Relaxed structures: Zr2VTe6

One point defect at a time was put into a sheet of Zr2VTe6: Te vacancy (next to 2 V and 1 Zr); Te vacancy (next to 1 V and 2 Zr); Te vacancy (next to 3 Zr). The perfect cell has 27 atoms. Its lattice was held, and the atoms relaxed.

A sheet of Zr2VTe6, spin-polarized, relaxed in PBEsol:
27
Lattice="-5.6151 9.7575 0 -5.6151 -9.7575 0 0 0 16.6178" pbc="T T F"
Te -5.615 -7.727 6.482
Te -7.487 -4.318 6.46
Te -3.743 -4.318 6.46
Te -7.487 2.031 6.482
Te -3.743 2.031 6.482
Te -5.615 5.44 6.46
Te -9.358 -0.968 6.578
Te -5.615 -0.968 6.578
Te -1.872 -0.968 6.578
Zr -9.358 -3.196 8.327
Zr -5.615 -3.196 8.327
Zr -1.872 -3.196 8.327
V -7.487 0 8.309
V -3.743 0 8.309
V 0 0 8.309
Zr -9.358 3.196 8.291
Zr -5.615 3.196 8.291
Zr -1.872 3.196 8.291
Te -9.358 0.968 10.04
Te -5.615 0.968 10.04
Te -1.872 0.968 10.04
Te -7.487 -2.031 10.136
Te -3.743 -2.031 10.136
Te -5.615 7.727 10.136
Te -5.615 -5.44 10.158
Te -7.487 4.318 10.158
Te -3.743 4.318 10.158

A sheet of Zr2VTe6, spin-polarized, relaxed in r2SCAN (doubtful):
27
Lattice="-5.8688 10.1099 0 -5.8688 -10.1099 0 0 0 16.6178" pbc="T T F"
Te -5.869 -7.97 6.538
Te -7.825 -4.493 6.509
Te -3.913 -4.493 6.509
Te -7.825 2.14 6.538
Te -3.913 2.14 6.538
Te -5.869 5.617 6.509
Te -9.781 -1.006 6.605
Te -5.869 -1.006 6.605
Te -1.956 -1.006 6.605
Zr -9.781 -3.298 8.294
Zr -5.869 -3.298 8.294
Zr -1.956 -3.298 8.294
V -7.825 0 8.309
V -3.913 0 8.309
V 0 0 8.309
Zr -9.781 3.298 8.324
Zr -5.869 3.298 8.324
Zr -1.956 3.298 8.324
Te -9.781 1.006 10.013
Te -5.869 1.006 10.013
Te -1.956 1.006 10.013
Te -5.869 -5.617 10.109
Te -7.825 -2.14 10.079
Te -3.913 -2.14 10.079
Te -7.825 4.493 10.109
Te -3.913 4.493 10.109
Te -5.869 7.97 10.079

A neutral Te vacancy (next to 2 V and 1 Zr) in a sheet of Zr2VTe6, 27-atom cell, spin-polarized, relaxed in PBEsol:
26
Lattice="-5.6151 9.7575 0 -5.6151 -9.7575 0 0 0 16.6178" pbc="T T F"
Te -3.743 -4.221 6.371
Te -5.496 -1.047 6.426
Te -1.991 -1.047 6.426
Te -7.537 -4.324 6.516
Te -3.743 2.068 6.516
Te -5.565 5.433 6.516
Te -5.607 -7.764 6.563
Te -7.495 1.993 6.563
Te -9.358 -0.883 6.73
Zr -3.743 -6.277 8.145
V -7.151 -0.158 8.178
V -0.335 -0.158 8.178
Zr -5.639 -3.157 8.339
Zr -1.848 -3.157 8.339
V -3.743 -0.049 8.298
Zr -5.637 3.185 8.335
Zr -1.85 3.185 8.335
Zr -9.358 -3.141 8.409
Te -5.585 0.923 10.052
Te -1.902 0.923 10.052
Te -5.561 -5.438 10.153
Te -3.743 -2.064 10.157
Te -7.449 -1.971 10.174
Te -7.541 4.32 10.153
Te -3.743 4.316 10.185
Te -5.653 7.787 10.174

A neutral Te vacancy (next to 2 V and 1 Zr) in a sheet of Zr2VTe6, 27-atom cell, spin-polarized, relaxed in r2SCAN:
26
Lattice="-5.8688 10.1099 0 -5.8688 -10.1099 0 0 0 16.6178" pbc="T T F"
Te -3.913 -4.362 6.412
Te -5.747 -1.105 6.462
Te -2.078 -1.105 6.462
Te -3.913 2.18 6.532
Te -5.857 -7.995 6.58
Te -7.875 -4.464 6.581
Te -7.837 2.115 6.58
Te -5.819 5.646 6.581
Te -9.781 -0.903 6.848
Zr -3.913 -6.5 8.088
V -7.464 -0.124 8.175
V -0.361 -0.124 8.175
V -3.913 -0.021 8.308
Zr -5.887 3.27 8.314
Zr -1.938 3.27 8.314
Zr -9.781 -3.29 8.431
Zr -5.906 -3.253 8.351
Zr -1.919 -3.253 8.351
Te -5.839 0.984 10.042
Te -1.986 0.984 10.042
Te -5.798 -5.666 10.066
Te -3.913 -2.182 10.112
Te -7.778 -2.104 10.138
Te -7.895 4.444 10.066
Te -3.913 4.44 10.132
Te -5.916 8.006 10.138

A neutral Te vacancy (next to 1 V and 2 Zr) in a sheet of Zr2VTe6, 27-atom cell, spin-polarized, relaxed in PBEsol:
26
Lattice="-5.6151 9.7575 0 -5.6151 -9.7575 0 0 0 16.6178" pbc="T T F"
Te -7.491 -4.381 6.445
Te -3.739 -4.381 6.445
Te -5.615 5.441 6.414
Te -5.615 -0.979 6.523
Te -7.563 2.075 6.5
Te -3.667 2.075 6.5
Te -9.397 -0.887 6.579
Te -1.833 -0.887 6.579
Zr -5.615 3.211 8.222
Zr -5.615 -3.28 8.289
Zr -9.36 -3.129 8.262
Zr -1.87 -3.129 8.262
V -7.354 -0.033 8.301
V -3.876 -0.033 8.301
Zr -9.178 3.313 8.437
Zr -2.052 3.313 8.437
V -5.615 9.43 8.441
Te -9.404 0.954 9.93
Te -1.826 0.954 9.93
Te -7.463 -2.046 10.107
Te -3.767 -2.046 10.107
Te -5.615 0.981 10.053
Te -5.615 -5.423 10.161
Te -7.397 4.39 10.193
Te -3.833 4.39 10.193
Te -5.615 7.55 10.243

A neutral Te vacancy (next to 1 V and 2 Zr) in a sheet of Zr2VTe6, 27-atom cell, spin-polarized, relaxed in r2SCAN:
26
Lattice="-5.8688 10.1099 0 -5.8688 -10.1099 0 0 0 16.6178" pbc="T T F"
Te -7.818 -4.537 6.533
Te -3.919 -4.537 6.533
Te -5.869 -1.041 6.527
Te -7.926 2.19 6.548
Te -3.811 2.19 6.548
Te -5.869 5.628 6.509
Te -9.807 -0.964 6.571
Te -1.931 -0.964 6.571
Zr -9.791 -3.214 8.245
Zr -1.946 -3.214 8.245
Zr -5.869 3.211 8.214
Zr -5.869 -3.323 8.32
V -7.697 -0.051 8.283
V -4.04 -0.051 8.283
V -5.869 9.826 8.41
Zr -9.563 3.478 8.501
Zr -2.174 3.478 8.501
Te -9.843 1.013 9.859
Te -1.895 1.013 9.859
Te -5.869 1.005 10.047
Te -5.869 -5.641 10.1
Te -7.817 -2.149 10.077
Te -3.921 -2.149 10.077
Te -7.696 4.536 10.163
Te -4.042 4.536 10.163
Te -5.869 7.806 10.167

A neutral Te vacancy (next to 3 Zr) in a sheet of Zr2VTe6, 27-atom cell, spin-polarized, relaxed in PBEsol:
26
Lattice="-5.6151 9.7575 0 -5.6151 -9.7575 0 0 0 16.6178" pbc="T T F"
Te -5.602 -7.743 6.467
Te -7.391 -4.265 6.455
Te -5.568 -1.026 6.505
Te -1.919 -1.026 6.505
Te -7.5 2.014 6.467
Te -3.743 2.049 6.491
Te -5.711 5.492 6.455
Te -9.358 -0.931 6.604
Zr -7.462 -6.51 8.254
Zr -9.358 -3.157 8.263
V -7.312 -0.015 8.297
V -3.743 -0.041 8.293
V -0.175 -0.015 8.297
Zr -5.639 3.248 8.254
Zr -5.744 -3.039 8.446
Zr -9.358 2.888 8.413
Zr -7.358 6.719 8.446
Te -5.57 1.002 10.04
Te -1.917 1.002 10.04
Te -5.554 -5.406 10.067
Te -9.358 0.798 10.068
Te -3.743 4.315 10.11
Te -7.548 4.352 10.067
Te -3.743 -2.06 10.164
Te -7.55 -2.037 10.202
Te -5.552 7.72 10.202

A neutral Te vacancy (next to 3 Zr) in a sheet of Zr2VTe6, 27-atom cell, spin-polarized, relaxed in r2SCAN:
26
Lattice="-5.8688 10.1099 0 -5.8688 -10.1099 0 0 0 16.6178" pbc="T T F"
Te -5.854 -7.975 6.482
Te -7.745 -4.414 6.527
Te -5.816 -1.087 6.549
Te -2.009 -1.087 6.549
Te -7.84 2.135 6.482
Te -3.913 2.162 6.497
Te -5.949 5.695 6.527
Te -9.781 -0.981 6.657
Zr -5.894 3.314 8.244
Zr -1.931 3.314 8.244
Zr -9.781 -3.291 8.252
V -7.65 0.009 8.296
V -3.913 0.009 8.306
V -0.175 0.009 8.296
Zr -9.781 2.948 8.415
Zr -6.044 -3.118 8.484
Zr -7.65 6.992 8.484
Te -5.791 -5.613 9.962
Te -5.819 1.056 10.034
Te -2.006 1.056 10.034
Te -3.913 4.446 10.039
Te -7.903 4.497 9.962
Te -3.913 -2.191 10.1
Te -9.781 0.858 10.077
Te -7.911 -2.13 10.185
Te -5.783 7.98 10.185
